Relaxed structures: FeCoB2

In FeCoB2, every Fe atom was replaced by Mn, Ni, Pd or Pt. Each began in the structure of FeCoB2, and the atoms and the lattice relaxed within its symmetry.

MnCoB2 (P21/m), spin-polarized, relaxed in PBE (VASP):
{"group": "P2_1/m", "cell": {"a": 4.008, "b": 3.018, "c": 5.319, "beta": 90.63}, "sites": [["B", "2e", 0.118, 0.25, 0.9679], ["B", "2e", 0.3859, 0.25, 0.4634], ["Co", "2e", 0.379, 0.75, 0.1798], ["Mn", "2e", 0.1214, 0.75, 0.6753]]}

NiCoB2 (P21/m), relaxed in PBE (VASP):
{"group": "P2_1/m", "cell": {"a": 3.917, "b": 2.983, "c": 5.432, "beta": 90.88}, "sites": [["B", "2e", 0.125, 0.25, 0.9705], ["B", "2e", 0.3855, 0.25, 0.465], ["Co", "2e", 0.3783, 0.75, 0.1793], ["Ni", "2e", 0.1178, 0.75, 0.6772]]}

PtCoB2 (P21/m), relaxed in PBE (VASP):
{"group": "P2_1/m", "cell": {"a": 4.127, "b": 3.196, "c": 5.784, "beta": 97.15}, "sites": [["B", "2e", 0.1446, 0.25, 0.9707], ["B", "2e", 0.4327, 0.25, 0.4647], ["Co", "2e", 0.3838, 0.75, 0.1603], ["Pt", "2e", 0.0825, 0.75, 0.6998]]}

PtCoB2 (P21/m), held on the lattice of FeCoB2, relaxed in PBE (VASP):
{"group": "P2_1/m", "cell": {"a": 3.96, "b": 3.009, "c": 5.273, "beta": 90.72}, "sites": [["B", "2e", 0.151, 0.25, 0.972], ["B", "2e", 0.3988, 0.25, 0.4628], ["Co", "2e", 0.3809, 0.75, 0.1686], ["Pt", "2e", 0.1085, 0.75, 0.6906]]}
